Trigonal Al3GaH12 from first principles

Al3GaH12 was modelled from AlH3 (Fd-3m) by replacing 25% of the Al by Ga in an ordered pattern.

Method
PBE: plane-wave DFT (VASP), gave the structure
PET-OMat-S: machine-learned potential, relaxed for itself
r2SCAN: meta-GGA DFT (VASP), relaxed for itself

Computing times, on virtual CPUs of a shared server
Method | k-points | One run
PBE (VASP) | 5×5×5 | 76 s on 1 CPU
r2SCAN (VASP) | 5×5×5 | 3.9 min on 1 CPU
PET-OMat-S | n/a | under 1 s on 1 CPU
One run is the wall time to compute the 16-atom cell from scratch, at fixed geometry with those k-points, plus any analysis of its bands, orbitals and charges, which differs between methods.

Properties
Band gap (eV): PBE gives 2.02, r2SCAN gives 2.64
Formation energy (eV/atom): PBE gives 0.060, PET-OMat-S gives 0.037, r2SCAN gives 0.017
Volume per atom (Å³): PBE gives 11.91, PET-OMat-S gives 11.93, r2SCAN gives 11.55
Bulk modulus (GPa): PBE gives 33, PET-OMat-S gives 31
Harmonic-mean electron mass (m_e): PBE gives 0.450
Harmonic-mean hole mass (m_e): PBE gives 0.63
Shear modulus (GPa): PBE gives 31, PET-OMat-S gives 30

In PBE the gap is indirect; the valence edge is mainly H s; the conduction edge is mainly Ga s and Al p.

Stability
At 0 K, PBE finds no imaginary vibration at the zone centre. In PBE it is unstable against its elements.

Structure
Trigonal, R-3m (No. 166, hexagonal axes), with a = 6.442 Å, c = 15.901 Å
H 18h (0.0734, 0.5367, 0.1060), 18h (0.4077, 0.2039, 0.0222)
Ga 3b (0, 0, 1/2)
Al 9e (0, 1/2, 0)

Al has 6 H at 1.73 Å; Ga has 6 H at 1.74 Å.